Relaxed structures: MoZn

Biaxial strain was applied to MoZn in the (100) plane. Positive strain is tensile. Indices refer to the conventional cell of the ordered crystal (I4/mmm). On the cubic axes of the simpler crystal in which Zn and Mo aren't told apart, (100) is of the type {110}. The atoms and the rest of the lattice relaxed, so that the only stress is the imposed one.

MoZn (I4/mmm), relaxed in r2SCAN:
{"group": "I4/mmm", "cell": {"a": 4.461, "c": 11.927}, "sites": [["Mo", "4d", 0, 0.5, 0.25], ["Mo", "4e", 0, 0, 0.1305], ["Zn", "4c", 0, 0.5, 0], ["Zn", "4e", 0, 0, 0.3797]]}

MoZn (I4/mmm), relaxed in PBEsol:
{"group": "I4/mmm", "cell": {"a": 4.445, "c": 11.797}, "sites": [["Mo", "4d", 0, 0.5, 0.25], ["Mo", "4e", 0, 0, 0.1301], ["Zn", "4c", 0, 0.5, 0], ["Zn", "4e", 0, 0, 0.3798]]}

MoZn (I4/mmm), relaxed in r2SCAN+rVV10:
{"group": "I4/mmm", "cell": {"a": 4.449, "c": 11.877}, "sites": [["Mo", "4d", 0, 0.5, 0.25], ["Mo", "4e", 0, 0, 0.1301], ["Zn", "4c", 0, 0.5, 0], ["Zn", "4e", 0, 0, 0.3802]]}

MoZn (I4/mmm), relaxed in HSE06:
{"group": "I4/mmm", "cell": {"a": 4.463, "c": 11.991}, "sites": [["Mo", "4d", 0, 0.5, 0.25], ["Mo", "4e", 0, 0, 0.1327], ["Zn", "4c", 0, 0.5, 0], ["Zn", "4e", 0, 0, 0.3772]]}

MoZn (I4/mmm), -2% biaxial strain in the (100) plane, relaxed in r2SCAN:
{"group": "Immm", "cell": {"a": 4.372, "b": 4.529, "c": 11.688}, "sites": [["Mo", "4i", 0, 0, 0.1293], ["Mo", "4j", 0, 0.5, 0.2502], ["Zn", "2b", 0, 0.5, 0.5], ["Zn", "2d", 0, 0.5, 0], ["Zn", "4i", 0, 0, 0.3806]]}

MoZn (I4/mmm), -2% biaxial strain in the (100) plane, relaxed in PBEsol:
{"group": "Immm", "cell": {"a": 4.356, "b": 4.514, "c": 11.562}, "sites": [["Mo", "4i", 0, 0, 0.1291], ["Mo", "4j", 0, 0.5, 0.2502], ["Zn", "2b", 0, 0.5, 0.5], ["Zn", "2d", 0, 0.5, 0], ["Zn", "4i", 0, 0, 0.3807]]}

MoZn (I4/mmm), -2% biaxial strain in the (100) plane, relaxed in r2SCAN+rVV10:
{"group": "Immm", "cell": {"a": 4.361, "b": 4.517, "c": 11.639}, "sites": [["Mo", "4i", 0, 0, 0.129], ["Mo", "4j", 0, 0.5, 0.2502], ["Zn", "2b", 0, 0.5, 0.5], ["Zn", "2d", 0, 0.5, 0], ["Zn", "4i", 0, 0, 0.381]]}

MoZn (I4/mmm), -2% biaxial strain in the (100) plane, relaxed in HSE06:
{"group": "Immm", "cell": {"a": 4.373, "b": 4.524, "c": 11.75}, "sites": [["Mo", "4i", 0, 0, 0.1312], ["Mo", "4j", 0, 0.5, 0.2503], ["Zn", "2b", 0, 0.5, 0.5], ["Zn", "2d", 0, 0.5, 0], ["Zn", "4i", 0, 0, 0.3782]]}

MoZn (I4/mmm), -1% biaxial strain in the (100) plane, relaxed in r2SCAN:
{"group": "Immm", "cell": {"a": 4.417, "b": 4.495, "c": 11.807}, "sites": [["Mo", "4i", 0, 0, 0.1299], ["Mo", "4j", 0, 0.5, 0.2501], ["Zn", "2b", 0, 0.5, 0.5], ["Zn", "2d", 0, 0.5, 0], ["Zn", "4i", 0, 0, 0.3801]]}

MoZn (I4/mmm), -1% biaxial strain in the (100) plane, relaxed in PBEsol:
{"group": "Immm", "cell": {"a": 4.4, "b": 4.479, "c": 11.68}, "sites": [["Mo", "4i", 0, 0, 0.1296], ["Mo", "4j", 0, 0.5, 0.2501], ["Zn", "2b", 0, 0.5, 0.5], ["Zn", "2d", 0, 0.5, 0], ["Zn", "4i", 0, 0, 0.3802]]}

MoZn (I4/mmm), -1% biaxial strain in the (100) plane, relaxed in r2SCAN+rVV10:
{"group": "Immm", "cell": {"a": 4.405, "b": 4.483, "c": 11.758}, "sites": [["Mo", "4i", 0, 0, 0.1295], ["Mo", "4j", 0, 0.5, 0.2501], ["Zn", "2b", 0, 0.5, 0.5], ["Zn", "2d", 0, 0.5, 0], ["Zn", "4i", 0, 0, 0.3805]]}

MoZn (I4/mmm), -1% biaxial strain in the (100) plane, relaxed in HSE06:
{"group": "Immm", "cell": {"a": 4.418, "b": 4.494, "c": 11.87}, "sites": [["Mo", "4i", 0, 0, 0.132], ["Mo", "4j", 0, 0.5, 0.2502], ["Zn", "2b", 0, 0.5, 0.5], ["Zn", "2d", 0, 0.5, 0], ["Zn", "4i", 0, 0, 0.3777]]}

MoZn (I4/mmm), +1% biaxial strain in the (100) plane, relaxed in r2SCAN:
{"group": "Immm", "cell": {"a": 4.429, "b": 4.506, "c": 12.046}, "sites": [["Mo", "4i", 0, 0, 0.131], ["Mo", "4j", 0, 0.5, 0.2501], ["Zn", "2b", 0, 0.5, 0.5], ["Zn", "2d", 0, 0.5, 0], ["Zn", "4i", 0, 0, 0.3794]]}

MoZn (I4/mmm), +1% biaxial strain in the (100) plane, relaxed in PBEsol:
{"group": "Immm", "cell": {"a": 4.411, "b": 4.489, "c": 11.916}, "sites": [["Mo", "4i", 0, 0, 0.1307], ["Mo", "4j", 0, 0.5, 0.2501], ["Zn", "2b", 0, 0.5, 0.5], ["Zn", "2d", 0, 0.5, 0], ["Zn", "4i", 0, 0, 0.3794]]}

MoZn (I4/mmm), +1% biaxial strain in the (100) plane, relaxed in r2SCAN+rVV10:
{"group": "Immm", "cell": {"a": 4.417, "b": 4.494, "c": 11.995}, "sites": [["Mo", "4i", 0, 0, 0.1306], ["Mo", "4j", 0, 0.5, 0.2501], ["Zn", "2b", 0, 0.5, 0.5], ["Zn", "2d", 0, 0.5, 0], ["Zn", "4i", 0, 0, 0.3798]]}

MoZn (I4/mmm), +1% biaxial strain in the (100) plane, relaxed in HSE06:
{"group": "Immm", "cell": {"a": 4.432, "b": 4.507, "c": 12.11}, "sites": [["Mo", "4i", 0, 0, 0.1334], ["Mo", "4j", 0, 0.5, 0.2502], ["Zn", "2b", 0, 0.5, 0.5], ["Zn", "2d", 0, 0.5, 0], ["Zn", "4i", 0, 0, 0.3768]]}

MoZn (I4/mmm), +2% biaxial strain in the (100) plane, relaxed in r2SCAN:
{"group": "Immm", "cell": {"a": 4.396, "b": 4.551, "c": 12.165}, "sites": [["Mo", "4i", 0, 0, 0.1316], ["Mo", "4j", 0, 0.5, 0.2503], ["Zn", "2b", 0, 0.5, 0.5], ["Zn", "2d", 0, 0.5, 0], ["Zn", "4i", 0, 0, 0.379]]}

MoZn (I4/mmm), +2% biaxial strain in the (100) plane, relaxed in PBEsol:
{"group": "Immm", "cell": {"a": 4.378, "b": 4.534, "c": 12.034}, "sites": [["Mo", "4i", 0, 0, 0.1312], ["Mo", "4j", 0, 0.5, 0.2502], ["Zn", "2b", 0, 0.5, 0.5], ["Zn", "2d", 0, 0.5, 0], ["Zn", "4i", 0, 0, 0.379]]}

MoZn (I4/mmm), +2% biaxial strain in the (100) plane, relaxed in r2SCAN+rVV10:
{"group": "Immm", "cell": {"a": 4.384, "b": 4.539, "c": 12.114}, "sites": [["Mo", "4i", 0, 0, 0.1311], ["Mo", "4j", 0, 0.5, 0.2502], ["Zn", "2b", 0, 0.5, 0.5], ["Zn", "2d", 0, 0.5, 0], ["Zn", "4i", 0, 0, 0.3795]]}

MoZn (I4/mmm), +2% biaxial strain in the (100) plane, relaxed in HSE06:
{"group": "Immm", "cell": {"a": 4.402, "b": 4.552, "c": 12.23}, "sites": [["Mo", "4i", 0, 0, 0.1341], ["Mo", "4j", 0, 0.5, 0.2504], ["Zn", "2b", 0, 0.5, 0.5], ["Zn", "2d", 0, 0.5, 0], ["Zn", "4i", 0, 0, 0.3764]]}

MoZn (I4/mmm), +2% biaxial strain in the (100) plane, other dimensions held, relaxed in r2SCAN:
{"group": "Immm", "cell": {"a": 4.462, "b": 4.551, "c": 12.165}, "sites": [["Mo", "4i", 0, 0, 0.132], ["Mo", "4j", 0, 0.5, 0.2502], ["Zn", "2b", 0, 0.5, 0.5], ["Zn", "2d", 0, 0.5, 0], ["Zn", "4i", 0, 0, 0.3781]]}

MoZn (I4/mmm), +2% biaxial strain in the (100) plane, other dimensions held, relaxed in PBEsol:
{"group": "Immm", "cell": {"a": 4.445, "b": 4.534, "c": 12.034}, "sites": [["Mo", "4i", 0, 0, 0.1316], ["Mo", "4j", 0, 0.5, 0.2502], ["Zn", "2b", 0, 0.5, 0.5], ["Zn", "2d", 0, 0.5, 0], ["Zn", "4i", 0, 0, 0.3781]]}

MoZn (I4/mmm), +2% biaxial strain in the (100) plane, other dimensions held, relaxed in r2SCAN+rVV10:
{"group": "Immm", "cell": {"a": 4.45, "b": 4.539, "c": 12.114}, "sites": [["Mo", "4i", 0, 0, 0.1315], ["Mo", "4j", 0, 0.5, 0.2502], ["Zn", "2b", 0, 0.5, 0.5], ["Zn", "2d", 0, 0.5, 0], ["Zn", "4i", 0, 0, 0.3786]]}

MoZn (I4/mmm), +2% biaxial strain in the (100) plane, other dimensions held, relaxed in HSE06:
{"group": "Immm", "cell": {"a": 4.463, "b": 4.552, "c": 12.23}, "sites": [["Mo", "4i", 0, 0, 0.1344], ["Mo", "4j", 0, 0.5, 0.2502], ["Zn", "2b", 0, 0.5, 0.5], ["Zn", "2d", 0, 0.5, 0], ["Zn", "4i", 0, 0, 0.3754]]}
